Crystal record: PbIn2O4 (R-3m)

PbIn2O4 was derived from SrBi2O4 (R-3m) by replacing Bi by In, then replacing Sr by Pb.

How was it computed?
VASP relaxed the cell in r2SCAN+rVV10, with PBE PAW potentials (O, In_d, Pb_d), a 520 eV cutoff, Gaussian smearing of 0.1 eV. A copy was also relaxed with rev-vdW-DF2 (VASP).

Computing times, on virtual CPUs of a shared Intel Xeon server
Method | k-points | One run
r2SCAN+rVV10 (VASP) | 12×12×12 | 2 min on 16 CPUs
rev-vdW-DF2 (VASP) | 12×12×12 | 2.2 min on 8 CPUs
r2SCAN (VASP) | 12×12×12 | 4.7 min on 6 CPUs
SCAN+rVV10 (VASP) | 12×12×12 | 6.5 min on 4 CPUs
One run is the wall time to compute the 7-atom cell from scratch, at fixed geometry with those k-points, plus any analysis of its bands, orbitals and charges, which differs between methods.

The density of states is a broadened average over interpolated bands, and can be 20% or more from the value at the Fermi level itself.

Where are the atoms?
The crystal is trigonal (R-3m). Its primitive cell in extended XYZ format, in Å:
7
Lattice="3.7178 0 0 -1.8589 -3.2197 0 0 2.1465 -9.3412" pbc="T T T"
O 1.859 -1.073 -5.552
O 0 0 -3.789
O 1.859 -1.073 -1.343
O 0 0 -7.999
Pb 0 0 0
In 1.859 -1.073 -3.33
In 0 0 -6.011

What does the calculation predict?
Formation energy (eV/atom): r2SCAN+rVV10 gives −1.545, rev-vdW-DF2 gives −1.444
Volume per atom (Å³): r2SCAN+rVV10 gives 15.97, rev-vdW-DF2 gives 16.33
Density of states at E_F (states/eV per atom): r2SCAN+rVV10 gives 0.12, rev-vdW-DF2 gives 0.15

It has no band gap in r2SCAN+rVV10, and the states at the Fermi level are mainly O p and Pb s.